Computed properties of Hf5BSn3 (P63/mcm)

This crystal was modelled from Zr5BSn3 (P63/mcm) by replacing Zr by Hf.

Method
VASP relaxed the cell in r2SCAN, with PBE PAW potentials (B, Sn_d, Hf_pv), a 520 eV cutoff, Gaussian smearing of 0.1 eV. A copy was also relaxed with the machine-learned potential SevenNet-0.

Computing times, on virtual CPUs of a shared Intel Xeon server
Method | k-points | One run
r2SCAN (VASP) | 4×4×5 | not given
r2SCAN (GPAW) | 4×4×5 | 15 min on 8 CPUs
SevenNet-0 | n/a | under 1 s on 1 CPU
One run is the wall time to compute the 18-atom cell from scratch, at fixed geometry with those k-points, plus any analysis of its bands, orbitals and charges, which differs between methods.

The density of states is a broadened average over interpolated bands, and can be 20% or more from the value at the Fermi level itself.

Structure
The crystal is hexagonal (P63/mcm). Its primitive cell in extended XYZ format, in Å:
18
Lattice="7.304 4.2169 0 -7.304 4.2169 0 0 0 5.7331" pbc="T T T"
B 0 0 0
B 0 0 2.867
Hf -2.435 4.217 0
Hf 2.435 4.217 0
Hf 2.435 4.217 2.867
Hf -2.435 4.217 2.867
Hf 1.672 0.965 1.433
Hf 5.632 3.252 4.3
Hf 0 1.93 4.3
Hf 0 6.504 1.433
Hf -1.672 0.965 1.433
Hf -5.632 3.252 4.3
Sn 4.385 2.532 1.433
Sn 2.919 1.685 4.3
Sn 0 5.063 4.3
Sn 0 3.371 1.433
Sn -4.385 2.532 1.433
Sn -2.919 1.685 4.3

Stability
At 0 K, SevenNet-0 finds no imaginary vibration in a supercell of 36 atoms.

Properties
Formation energy (eV/atom): r2SCAN gives −0.591, SevenNet-0 gives −0.570
Volume per atom (Å³): r2SCAN gives 19.62, SevenNet-0 gives 20.13
Bulk modulus (GPa): SevenNet-0 gives 117
Density of states within 0.4 eV of E_F (states/eV per atom): r2SCAN gives 0.50

It has no band gap in r2SCAN, and the states at the Fermi level are mainly Hf d.